Relaxed structures: ZrIr2Si

The outermost plane of Ir on both faces of a (001) film of ZrIr2Si was replaced by Co, Ni or Ru. The film has 12 atoms in its cell. They relaxed, at the in-plane lattice that an earlier step gave it.

A (001) film of ZrIr2Si, about 10 Å thick (on the ordered crystal's own axes), relaxed in PBEsol:
12
Lattice="5.1291 0 0 -1.3489 3.4668 0 0 0 22.6749" pbc="T T F"
Ir 1.731 0.674 6.607
Si 1.205 2.465 7.931
Zr 3.819 1.486 8.02
Ir 1.151 0.448 9.311
Ir 2.46 2.953 9.906
Si 2.356 0.917 11.337
Zr -0.238 1.903 11.337
Ir 2.46 2.953 12.768
Ir 1.151 0.448 13.364
Zr 3.819 1.486 14.655
Si 1.205 2.465 14.744
Ir 1.731 0.674 16.068

A (001) film of ZrIr2Si, about 10 Å thick (on the ordered crystal's own axes), relaxed in r2SCAN:
12
Lattice="5.1291 0 0 -1.3489 3.4668 0 0 0 22.6749" pbc="T T F"
Ir 1.759 0.685 6.573
Si 1.197 2.462 7.909
Zr 3.812 1.483 8.018
Ir 1.152 0.448 9.294
Ir 2.45 2.949 9.896
Si 2.352 0.915 11.337
Zr -0.24 1.902 11.337
Ir 2.45 2.949 12.779
Ir 1.152 0.448 13.381
Zr 3.812 1.483 14.657
Si 1.197 2.462 14.766
Ir 1.759 0.685 16.102

A (001) film of ZrIr2Si, about 10 Å thick (on the ordered crystal's own axes), with Co for the outermost Ir, spin-polarized, relaxed in PBEsol:
12
Lattice="5.1291 0 0 -1.3489 3.4668 0 0 0 22.4616" pbc="T T F"
Co 1.815 0.706 6.615
Si 1.22 2.471 7.789
Zr 3.804 1.48 7.967
Ir 1.131 0.44 9.144
Ir 2.435 2.943 9.828
Si 2.309 0.898 11.231
Zr -0.27 1.891 11.231
Ir 2.435 2.943 12.633
Ir 1.131 0.44 13.318
Zr 3.804 1.48 14.494
Si 1.22 2.471 14.673
Co 1.815 0.706 15.846

A (001) film of ZrIr2Si, about 10 Å thick (on the ordered crystal's own axes), with Co for the outermost Ir, spin-polarized, relaxed in r2SCAN (doubtful):
12
Lattice="5.1291 0 0 -1.3489 3.4668 0 0 0 22.4616" pbc="T T F"
Co 1.571 0.611 6.548
Si 1.267 2.489 7.769
Zr 3.867 1.505 7.97
Ir 1.185 0.461 9.127
Ir 2.474 2.958 9.813
Si 2.35 0.914 11.231
Zr -0.225 1.908 11.231
Ir 2.474 2.958 12.649
Ir 1.185 0.461 13.335
Zr 3.867 1.505 14.492
Si 1.267 2.489 14.692
Co 1.571 0.611 15.913

A (001) film of ZrIr2Si, about 10 Å thick (on the ordered crystal's own axes), with Ni for the outermost Ir, relaxed in PBEsol:
12
Lattice="5.1291 0 0 -1.3489 3.4668 0 0 0 22.4616" pbc="T T F"
Ni 1.715 0.667 6.601
Si 1.25 2.482 7.767
Zr 3.847 1.497 8.016
Ir 1.149 0.447 9.148
Ir 2.437 2.944 9.818
Si 2.313 0.9 11.231
Zr -0.256 1.896 11.231
Ir 2.437 2.944 12.643
Ir 1.149 0.447 13.314
Zr 3.847 1.497 14.445
Si 1.25 2.482 14.695
Ni 1.715 0.667 15.86

A (001) film of ZrIr2Si, about 10 Å thick (on the ordered crystal's own axes), with Ni for the outermost Ir, relaxed in r2SCAN:
12
Lattice="5.1291 0 0 -1.3489 3.4668 0 0 0 22.4616" pbc="T T F"
Ni 1.743 0.678 6.57
Si 1.245 2.48 7.748
Zr 3.841 1.494 8.003
Ir 1.148 0.447 9.13
Ir 2.427 2.94 9.81
Si 2.308 0.898 11.231
Zr -0.261 1.894 11.231
Ir 2.427 2.94 12.651
Ir 1.148 0.447 13.331
Zr 3.841 1.494 14.459
Si 1.245 2.48 14.713
Ni 1.743 0.678 15.891

A (001) film of ZrIr2Si, about 10 Å thick (on the ordered crystal's own axes), with Ru for the outermost Ir, relaxed in PBEsol:
12
Lattice="5.1291 0 0 -1.3489 3.4668 0 0 0 22.4616" pbc="T T F"
Ru 1.753 0.682 6.501
Si 1.201 2.463 7.84
Zr 3.798 1.478 7.871
Ir 1.151 0.448 9.188
Ir 2.469 2.956 9.815
Si 2.349 0.914 11.231
Zr -0.242 1.901 11.231
Ir 2.469 2.956 12.646
Ir 1.151 0.448 13.274
Zr 3.798 1.478 14.591
Si 1.201 2.463 14.621
Ru 1.753 0.682 15.961

A (001) film of ZrIr2Si, about 10 Å thick (on the ordered crystal's own axes), with Ru for the outermost Ir, relaxed in r2SCAN:
12
Lattice="5.1291 0 0 -1.3489 3.4668 0 0 0 22.4616" pbc="T T F"
Ru 1.793 0.698 6.463
Si 1.192 2.46 7.819
Zr 3.789 1.474 7.868
Ir 1.149 0.447 9.165
Ir 2.455 2.951 9.808
Si 2.342 0.911 11.231
Zr -0.247 1.9 11.231
Ir 2.455 2.951 12.654
Ir 1.149 0.447 13.297
Zr 3.789 1.474 14.594
Si 1.192 2.46 14.643
Ru 1.793 0.698 15.998
